Relaxed structures: CaAuBi

In CaAuBi, one Ca atom in 8 was replaced by Ag or Lu. All runs used one cell of 24 atoms, in which the atoms and the lattice relaxed.

CaAuBi (F-43m), relaxed in r2SCAN (our DFT code):
{"group": "F-43m", "cell": {"a": 6.908}, "sites": [["Au", "4d", 0.25, 0.25, 0.75], ["Bi", "4b", 0, 0, 0.5], ["Ca", "4a", 0, 0, 0]]}

CaAuBi (F-43m), relaxed in SOGGA (VASP):
{"group": "F-43m", "cell": {"a": 6.821}, "sites": [["Au", "4d", 0.25, 0.25, 0.75], ["Bi", "4b", 0, 0, 0.5], ["Ca", "4a", 0, 0, 0]]}

CaAuBi (F-43m), relaxed in r2SCAN+D3(BJ)-ATM (our DFT code):
{"group": "F-43m", "cell": {"a": 6.873}, "sites": [["Au", "4d", 0.25, 0.25, 0.75], ["Bi", "4b", 0, 0, 0.5], ["Ca", "4a", 0, 0, 0]]}

CaAuBi (F-43m), relaxed in HSE06 (our DFT code):
{"group": "F-43m", "cell": {"a": 6.91}, "sites": [["Au", "4d", 0.25, 0.25, 0.75], ["Bi", "4b", 0, 0, 0.5], ["Ca", "4a", 0, 0, 0]]}

CaAuBi (F-43m), relaxed in HSE12s (our DFT code):
{"group": "F-43m", "cell": {"a": 6.917}, "sites": [["Au", "4d", 0.25, 0.25, 0.75], ["Bi", "4b", 0, 0, 0.5], ["Ca", "4a", 0, 0, 0]]}

CaAuBi (F-43m), relaxed in optB88-vdW (CP2K):
{"group": "F-43m", "cell": {"a": 6.985}, "sites": [["Au", "4d", 0.25, 0.25, 0.75], ["Bi", "4b", 0, 0, 0.5], ["Ca", "4a", 0, 0, 0]]}

Ag substituting for Ca in CaAuBi (F-43m), 1 in 8, relaxed in r2SCAN (our DFT code):
{"group": "F-43m", "cell": {"a": 13.751}, "sites": [["Ag", "4a", 0, 0, 0], ["Au", "16e", 0.1212, 0.1212, 0.1212], ["Au", "16e", 0.1247, 0.1247, 0.6247], ["Bi", "4c", 0.25, 0.25, 0.25], ["Bi", "4d", 0.25, 0.25, 0.75], ["Bi", "24f", 0, 0, 0.2484], ["Ca", "4b", 0, 0, 0.5], ["Ca", "24g", 0.0013, 0.25, 0.25]]}

Ag substituting for Ca in CaAuBi (F-43m), 1 in 8, relaxed in PBEsol (our DFT code):
{"group": "F-43m", "cell": {"a": 13.626}, "sites": [["Ag", "4a", 0, 0, 0], ["Au", "16e", 0.1214, 0.1214, 0.1214], ["Au", "16e", 0.1248, 0.1248, 0.6248], ["Bi", "4c", 0.25, 0.25, 0.25], ["Bi", "4d", 0.25, 0.25, 0.75], ["Bi", "24f", 0, 0, 0.2481], ["Ca", "4b", 0, 0, 0.5], ["Ca", "24g", 0.0011, 0.25, 0.25]]}

Ag substituting for Ca in CaAuBi (F-43m), 1 in 8, relaxed in SOGGA (VASP):
{"group": "F-43m", "cell": {"a": 13.569}, "sites": [["Ag", "4a", 0, 0, 0], ["Au", "16e", 0.1212, 0.1212, 0.1212], ["Au", "16e", 0.1248, 0.1248, 0.6248], ["Bi", "4c", 0.25, 0.25, 0.25], ["Bi", "4d", 0.25, 0.25, 0.75], ["Bi", "24f", 0, 0, 0.248], ["Ca", "4b", 0, 0, 0.5], ["Ca", "24g", 0.0012, 0.25, 0.25]]}

Ag substituting for Ca in CaAuBi (F-43m), 1 in 8, relaxed in r2SCAN+D3(BJ)-ATM (our DFT code):
{"group": "F-43m", "cell": {"a": 13.682}, "sites": [["Ag", "4a", 0, 0, 0], ["Au", "16e", 0.1213, 0.1213, 0.1213], ["Au", "16e", 0.1247, 0.1247, 0.6247], ["Bi", "4c", 0.25, 0.25, 0.25], ["Bi", "4d", 0.25, 0.25, 0.75], ["Bi", "24f", 0, 0, 0.2485], ["Ca", "4b", 0, 0, 0.5], ["Ca", "24g", 0.0012, 0.25, 0.25]]}

Ag substituting for Ca in CaAuBi (F-43m), 1 in 8, relaxed in HSE06 (our DFT code):
{"group": "F-43m", "cell": {"a": 13.763}, "sites": [["Ag", "4a", 0, 0, 0], ["Au", "16e", 0.1215, 0.1215, 0.1215], ["Au", "16e", 0.1247, 0.1247, 0.6247], ["Bi", "4c", 0.25, 0.25, 0.25], ["Bi", "4d", 0.25, 0.25, 0.75], ["Bi", "24f", 0, 0, 0.2483], ["Ca", "4b", 0, 0, 0.5], ["Ca", "24g", 0.0012, 0.25, 0.25]]}

Ag substituting for Ca in CaAuBi (F-43m), 1 in 8, relaxed in HSE12s (our DFT code):
{"group": "F-43m", "cell": {"a": 13.774}, "sites": [["Ag", "4a", 0, 0, 0], ["Au", "16e", 0.1214, 0.1214, 0.1214], ["Au", "16e", 0.1247, 0.1247, 0.6247], ["Bi", "4c", 0.25, 0.25, 0.25], ["Bi", "4d", 0.25, 0.25, 0.75], ["Bi", "24f", 0, 0, 0.2484], ["Ca", "4b", 0, 0, 0.5], ["Ca", "24g", 0.0013, 0.25, 0.25]]}

Ag substituting for Ca in CaAuBi (F-43m), 1 in 8, relaxed in optB88-vdW (CP2K):
{"group": "F-43m", "cell": {"a": 13.907}, "sites": [["Ag", "4a", 0, 0, 0], ["Au", "16e", 0.1225, 0.1225, 0.1225], ["Au", "16e", 0.1244, 0.1244, 0.6244], ["Bi", "4c", 0.25, 0.25, 0.25], ["Bi", "4d", 0.25, 0.25, 0.75], ["Bi", "24f", 0, 0, 0.2481], ["Ca", "4b", 0, 0, 0.5], ["Ca", "24g", 0.0006, 0.25, 0.25]]}

Lu substituting for Ca in CaAuBi (F-43m), 1 in 8, relaxed in r2SCAN (our DFT code):
{"group": "F-43m", "cell": {"a": 13.799}, "sites": [["Au", "16e", 0.1204, 0.1204, 0.1204], ["Au", "16e", 0.1257, 0.1257, 0.6257], ["Bi", "4c", 0.25, 0.25, 0.25], ["Bi", "4d", 0.25, 0.25, 0.75], ["Bi", "24f", 0, 0, 0.2507], ["Ca", "4b", 0, 0, 0.5], ["Ca", "24g", 0.0011, 0.25, 0.25], ["Lu", "4a", 0, 0, 0]]}

Lu substituting for Ca in CaAuBi (F-43m), 1 in 8, relaxed in PBEsol (our DFT code):
{"group": "F-43m", "cell": {"a": 13.675}, "sites": [["Au", "16e", 0.121, 0.121, 0.121], ["Au", "16e", 0.1255, 0.1255, 0.6255], ["Bi", "4c", 0.25, 0.25, 0.25], ["Bi", "4d", 0.25, 0.25, 0.75], ["Bi", "24f", 0, 0, 0.2506], ["Ca", "4b", 0, 0, 0.5], ["Ca", "24g", 0.0008, 0.25, 0.25], ["Lu", "4a", 0, 0, 0]]}

Lu substituting for Ca in CaAuBi (F-43m), 1 in 8, relaxed in SOGGA (VASP):
{"group": "F-43m", "cell": {"a": 13.619}, "sites": [["Au", "16e", 0.1213, 0.1213, 0.1213], ["Au", "16e", 0.1255, 0.1255, 0.6255], ["Bi", "4c", 0.25, 0.25, 0.25], ["Bi", "4d", 0.25, 0.25, 0.75], ["Bi", "24f", 0, 0, 0.2506], ["Ca", "4b", 0, 0, 0.5], ["Ca", "24g", 0.0007, 0.25, 0.25], ["Lu", "4a", 0, 0, 0]]}

Lu substituting for Ca in CaAuBi (F-43m), 1 in 8, relaxed in r2SCAN+D3(BJ)-ATM (our DFT code):
{"group": "F-43m", "cell": {"a": 13.732}, "sites": [["Au", "16e", 0.1208, 0.1208, 0.1208], ["Au", "16e", 0.1257, 0.1257, 0.6257], ["Bi", "4c", 0.25, 0.25, 0.25], ["Bi", "4d", 0.25, 0.25, 0.75], ["Bi", "24f", 0, 0, 0.2508], ["Ca", "4b", 0, 0, 0.5], ["Ca", "24g", 0.001, 0.25, 0.25], ["Lu", "4a", 0, 0, 0]]}

Lu substituting for Ca in CaAuBi (F-43m), 1 in 8, relaxed in HSE06 (our DFT code):
{"group": "F-43m", "cell": {"a": 13.814}, "sites": [["Au", "16e", 0.1213, 0.1213, 0.1213], ["Au", "16e", 0.1257, 0.1257, 0.6257], ["Bi", "4c", 0.25, 0.25, 0.25], ["Bi", "4d", 0.25, 0.25, 0.75], ["Bi", "24f", 0, 0, 0.2502], ["Ca", "4b", 0, 0, 0.5], ["Ca", "24g", 0.0008, 0.25, 0.25], ["Lu", "4a", 0, 0, 0]]}

Lu substituting for Ca in CaAuBi (F-43m), 1 in 8, relaxed in HSE12s (our DFT code):
{"group": "F-43m", "cell": {"a": 13.826}, "sites": [["Au", "16e", 0.1214, 0.1214, 0.1214], ["Au", "16e", 0.1257, 0.1257, 0.6257], ["Bi", "4c", 0.25, 0.25, 0.25], ["Bi", "4d", 0.25, 0.25, 0.75], ["Bi", "24f", 0, 0, 0.2501], ["Ca", "4b", 0, 0, 0.5], ["Ca", "24g", 0.0007, 0.25, 0.25], ["Lu", "4a", 0, 0, 0]]}
